Relaxed structures: SnAs

One point defect at a time was put into SnAs: As vacancy; As-on-Sn antisite. The perfect cell has 32 atoms. Its lattice was held, and the atoms relaxed.

SnAs (I4mm), relaxed in r2SCAN (VASP):
{"group": "I4mm", "cell": {"a": 3.967, "c": 6.362}, "sites": [["As", "2a", 0, 0, 0.4259], ["Sn", "2a", 0, 0, 0.0004]]}

A neutral As vacancy in SnAs (I4mm), 32-atom cell, relaxed in r2SCAN (VASP):
{"group": "I4mm", "cell": {"a": 11.221, "c": 12.724}, "sites": [["As", "2a", 0, 0, 0.7101], ["As", "4b", 0, 0.5, 0.2124], ["As", "8c", 0.247, 0.247, 0.7116], ["As", "8d", 0, 0.2453, 0.9652], ["As", "8d", 0, 0.2502, 0.4568], ["Sn", "2a", 0, 0, 0.0529], ["Sn", "2a", 0, 0, 0.4978], ["Sn", "4b", 0, 0.5, 0.4996], ["Sn", "8c", 0.2485, 0.2485, 0.4984], ["Sn", "8d", 0, 0.2484, 0.7527], ["Sn", "8d", 0, 0.2514, 0.2424]]}

A neutral As vacancy in SnAs (I4mm), 32-atom cell, relaxed in PBEsol (GPAW):
{"group": "I4mm", "cell": {"a": 11.196, "c": 12.258}, "sites": [["As", "2a", 0, 0, 0.7142], ["As", "4b", 0, 0.5, 0.2168], ["As", "8c", 0.2475, 0.2475, 0.7144], ["As", "8d", 0, 0.2451, 0.9696], ["As", "8d", 0, 0.2498, 0.459], ["Sn", "2a", 0, 0, 0.0629], ["Sn", "2a", 0, 0, 0.4957], ["Sn", "4b", 0, 0.5, 0.4964], ["Sn", "8c", 0.2486, 0.2486, 0.4936], ["Sn", "8d", 0, 0.2489, 0.7496], ["Sn", "8d", 0, 0.2492, 0.2374]]}

A neutral As-on-Sn antisite in SnAs (I4mm), 32-atom cell, relaxed in r2SCAN (VASP):
{"group": "I4mm", "cell": {"a": 11.221, "c": 12.724}, "sites": [["As", "2a", 0, 0, 0.0023], ["As", "2a", 0, 0, 0.1968], ["As", "2a", 0, 0, 0.7135], ["As", "4b", 0, 0.5, 0.2113], ["As", "8c", 0.2493, 0.2493, 0.7134], ["As", "8d", 0, 0.2475, 0.9675], ["As", "8d", 0, 0.2496, 0.4612], ["Sn", "2a", 0, 0, 0.5007], ["Sn", "4b", 0, 0.5, 0.4985], ["Sn", "8c", 0.2498, 0.2498, 0.5003], ["Sn", "8d", 0, 0.2498, 0.7544], ["Sn", "8d", 0, 0.2507, 0.2477]]}

A neutral As-on-Sn antisite in SnAs (I4mm), 32-atom cell, relaxed in PBEsol (GPAW):
{"group": "I4mm", "cell": {"a": 11.196, "c": 12.258}, "sites": [["As", "2a", 0, 0, 0.1988], ["As", "2a", 0, 0, 0.7179], ["As", "2a", 0, 0, 0.9953], ["As", "4b", 0, 0.5, 0.215], ["As", "8c", 0.2492, 0.2492, 0.7177], ["As", "8d", 0, 0.2458, 0.9723], ["As", "8d", 0, 0.2494, 0.4643], ["Sn", "2a", 0, 0, 0.4979], ["Sn", "4b", 0, 0.5, 0.4937], ["Sn", "8c", 0.2495, 0.2495, 0.497], ["Sn", "8d", 0, 0.2499, 0.7514], ["Sn", "8d", 0, 0.2501, 0.243]]}
